Relaxed structures: Mn2CoAu

Shear strain was applied to Mn2CoAu between [110] and [001]. The strain is the decrease of the right angle between them, in hundredths of a radian. Indices refer to the conventional cell of the ordered crystal (P4/mmm). Only the atoms relaxed in the strained cells.

Mn2CoAu (P4/mmm), spin-polarized, not the ground state, relaxed in PBEsol (GPAW) (doubtful):
{"group": "P4/mmm", "cell": {"a": 2.964, "c": 6.21}, "sites": [["Au", "1c", 0.5, 0.5, 0], ["Co", "1d", 0.5, 0.5, 0.5], ["Mn", "2g", 0, 0, 0.2804]]}

Mn2CoAu (P4/mmm), +1.8% shear strain between [110] and [001], spin-polarized, not the ground state, relaxed in PBEsol (GPAW) (doubtful):
{"group": "C2/m", "cell": {"a": 4.191, "b": 4.19, "c": 6.214, "beta": 91.03}, "sites": [["Au", "2b", 0, 0.5, 0], ["Co", "2d", 0, 0.5, 0.5], ["Mn", "4i", 0.0001, 0, 0.2805]]}

Mn2CoAu (P4/mmm), +3.6% shear strain between [110] and [001], spin-polarized, not the ground state, relaxed in PBEsol (GPAW) (doubtful):
{"group": "C2/m", "cell": {"a": 4.191, "b": 4.19, "c": 6.215, "beta": 92.06}, "sites": [["Au", "2b", 0, 0.5, 0], ["Co", "2d", 0, 0.5, 0.5], ["Mn", "4i", 0.0001, 0, 0.2805]]}

Mn2CoAu (P4/mmm), +5.4% shear strain between [110] and [001], spin-polarized, not the ground state, relaxed in PBEsol (GPAW) (doubtful):
{"group": "C2/m", "cell": {"a": 4.192, "b": 4.19, "c": 6.216, "beta": 93.09}, "sites": [["Au", "2b", 0, 0.5, 0], ["Co", "2d", 0, 0.5, 0.5], ["Mn", "4i", 0.0002, 0, 0.2806]]}
